Orthorhombic Co4Pd3Ru from first principles

This crystal was built from Co4Pt3Ni (Immm) by replacing Pt by Pd, then replacing Ni by Ru.

We optimised the atoms and lattice with plane-wave r2SCAN in VASP, keeping the symmetry. For comparison we relaxed it with PBEsol (VASP) and the machine-learned potential MACE-MPA-0.

Computing times, on virtual CPUs of a shared Intel Xeon server
Method | k-points | One run
r2SCAN (VASP) | 11×11×11 | not given
PBEsol (VASP) | 11×11×11 | not given
MACE-MPA-0 | n/a | under 1 s on 1 CPU
PBEsol+DMFT (w2dynamics) | 10×10×10 | 14 min on 16 CPUs
One run is the wall time to compute the 8-atom cell from scratch, at fixed geometry with those k-points, plus any analysis of its bands, orbitals and charges, which differs between methods. DMFT's k-points and times are for primitive cells, which can have fewer atoms, and one run covers its bands and all the iterations of its loop.

r2SCAN tends to overstate a metal's moments. The density of states is a broadened average over interpolated bands, and can be 20% or more from the value at the Fermi level itself. The spins were started parallel, and another order may lie lower. A review of the runs doubts the density of states from r2SCAN (VASP) and PBEsol (VASP), as the average over energy may be far from the value at the Fermi level itself, and can even change the other way.

Formation energy (eV/atom): r2SCAN gives 0.100, PBEsol gives 0.171, MACE-MPA-0 gives 0.159
Spin moment per atom (μB): r2SCAN gives 1.36, PBEsol gives 1.10
Volume per atom (Å³): r2SCAN gives 13.05, PBEsol gives 12.51, MACE-MPA-0 gives 13.17
Bulk modulus (GPa): MACE-MPA-0 gives 189
Density of states at E_F (states/eV per atom): r2SCAN gives 0.68, PBEsol gives 1.24

It has no band gap in r2SCAN, and the states at the Fermi level are mainly Co d and Pd d. Dynamical mean-field theory (PBEsol+DMFT in w2dynamics; U = 7.3 eV and J = 0.88 eV on Co d; U = 5.1 eV and J = 0.7 eV on Pd d; U = 4.7 eV and J = 0.62 eV on Ru d) describes the paramagnet at 600 K. Such results depend on U and J. The paramagnet is a metal whose quasiparticles are damped, so its mass enhancement is rough. It has a mass enhancement of 4.2 and unscreened d moments of up to 1.5 μB.

At 0 K, MACE-MPA-0 finds it unstable, with imaginary vibration in a supercell of 32 atoms (down to 38i cm⁻¹). In r2SCAN it is unstable against its elements.

The crystal is orthorhombic (Immm). Its primitive cell in extended XYZ format, in Å:
8
Lattice="-3.8123 0 0 0 3.7724 0 1.9061 -1.8862 -7.259" pbc="T T T"
Co -1.906 1.886 -3.601
Co 0 0 -3.658
Co 0 1.886 -1.946
Co -1.906 0 -5.313
Ru 0 0 0
Pd -1.906 1.886 0
Pd 0 1.886 -5.337
Pd -1.906 0 -1.922